Relaxed structures: Zr3In

In Zr3In, one In atom in 8 (site 2 of 2) was replaced by Cd or Tl. All runs used one cell of 32 atoms, in which the atoms and the lattice relaxed.

Zr3In (P63/mmc), relaxed in r2SCAN+SOC:
{"group": "P6_3/mmc", "cell": {"a": 6.308, "c": 10.363}, "sites": [["In", "2a", 0, 0, 0], ["In", "2c", "1/3", "2/3", 0.25], ["Zr", "6g", 0, 0.5, 0], ["Zr", "6h", 0.1646, 0.3293, 0.75]]}

Cd substituting for In (site 2 of 2) in Zr3In (P63/mmc), 1 in 8, relaxed in r2SCAN:
{"group": "P-6m2", "cell": {"a": 6.303, "c": 20.744}, "sites": [["Cd", "1a", 0, 0, 0], ["In", "1b", 0, 0, 0.5], ["In", "2h", "1/3", "2/3", 0.25], ["In", "2i", "2/3", "1/3", 0.1247], ["In", "2i", "2/3", "1/3", 0.375], ["Zr", "3j", 0.5024, 0.0047, 0], ["Zr", "3k", 0.502, 0.0039, 0.5], ["Zr", "6n", 0.1666, 0.3332, 0.3751], ["Zr", "6n", 0.1672, 0.3345, 0.1253], ["Zr", "6n", 0.3371, 0.1686, 0.2501]]}

Cd substituting for In (site 2 of 2) in Zr3In (P63/mmc), 1 in 8, relaxed in PBEsol:
{"group": "P-6m2", "cell": {"a": 6.225, "c": 20.477}, "sites": [["Cd", "1a", 0, 0, 0], ["In", "1b", 0, 0, 0.5], ["In", "2h", "1/3", "2/3", 0.2498], ["In", "2i", "2/3", "1/3", 0.1246], ["In", "2i", "2/3", "1/3", 0.3749], ["Zr", "3j", 0.5022, 0.0043, 0], ["Zr", "3k", 0.5017, 0.0034, 0.5], ["Zr", "6n", 0.1666, 0.3333, 0.375], ["Zr", "6n", 0.1671, 0.3342, 0.1249], ["Zr", "6n", 0.3365, 0.1683, 0.2499]]}

Cd substituting for In (site 2 of 2) in Zr3In (P63/mmc), 1 in 8, relaxed in r2SCAN+SOC:
{"group": "P-6m2", "cell": {"a": 6.302, "c": 20.742}, "sites": [["Cd", "1a", 0, 0, 0], ["In", "1b", 0, 0, 0.5], ["In", "2h", "1/3", "2/3", 0.25], ["In", "2i", "2/3", "1/3", 0.1247], ["In", "2i", "2/3", "1/3", 0.375], ["Zr", "3j", 0.5025, 0.0049, 0], ["Zr", "3k", 0.502, 0.004, 0.5], ["Zr", "6n", 0.1666, 0.3333, 0.3751], ["Zr", "6n", 0.1672, 0.3345, 0.1253], ["Zr", "6n", 0.3372, 0.1686, 0.2501]]}

Tl substituting for In (site 2 of 2) in Zr3In (P63/mmc), 1 in 8, relaxed in r2SCAN:
{"group": "P-6m2", "cell": {"a": 6.31, "c": 20.731}, "sites": [["In", "1b", 0, 0, 0.5], ["In", "2h", "1/3", "2/3", 0.2502], ["In", "2i", "2/3", "1/3", 0.1249], ["In", "2i", "2/3", "1/3", 0.375], ["Tl", "1a", 0, 0, 0], ["Zr", "3j", 0.5019, 0.0037, 0], ["Zr", "3k", 0.502, 0.0039, 0.5], ["Zr", "6n", 0.1666, 0.3332, 0.3751], ["Zr", "6n", 0.1673, 0.3347, 0.1255], ["Zr", "6n", 0.3374, 0.1687, 0.25]]}

Tl substituting for In (site 2 of 2) in Zr3In (P63/mmc), 1 in 8, relaxed in PBEsol:
{"group": "P-6m2", "cell": {"a": 6.231, "c": 20.487}, "sites": [["In", "1b", 0, 0, 0.5], ["In", "2h", "1/3", "2/3", 0.2502], ["In", "2i", "2/3", "1/3", 0.1249], ["In", "2i", "2/3", "1/3", 0.375], ["Tl", "1a", 0, 0, 0], ["Zr", "3j", 0.5016, 0.0032, 0], ["Zr", "3k", 0.5017, 0.0034, 0.5], ["Zr", "6n", 0.1666, 0.3332, 0.3751], ["Zr", "6n", 0.1673, 0.3346, 0.1255], ["Zr", "6n", 0.3368, 0.1684, 0.25]]}

Tl substituting for In (site 2 of 2) in Zr3In (P63/mmc), 1 in 8, relaxed in r2SCAN+SOC:
{"group": "P-6m2", "cell": {"a": 6.308, "c": 20.725}, "sites": [["In", "1b", 0, 0, 0.5], ["In", "2h", "1/3", "2/3", 0.2501], ["In", "2i", "2/3", "1/3", 0.1248], ["In", "2i", "2/3", "1/3", 0.375], ["Tl", "1a", 0, 0, 0], ["Zr", "3j", 0.5019, 0.0039, 0], ["Zr", "3k", 0.502, 0.004, 0.5], ["Zr", "6n", 0.1666, 0.3333, 0.375], ["Zr", "6n", 0.1672, 0.3345, 0.1254], ["Zr", "6n", 0.3374, 0.1687, 0.2499]]}
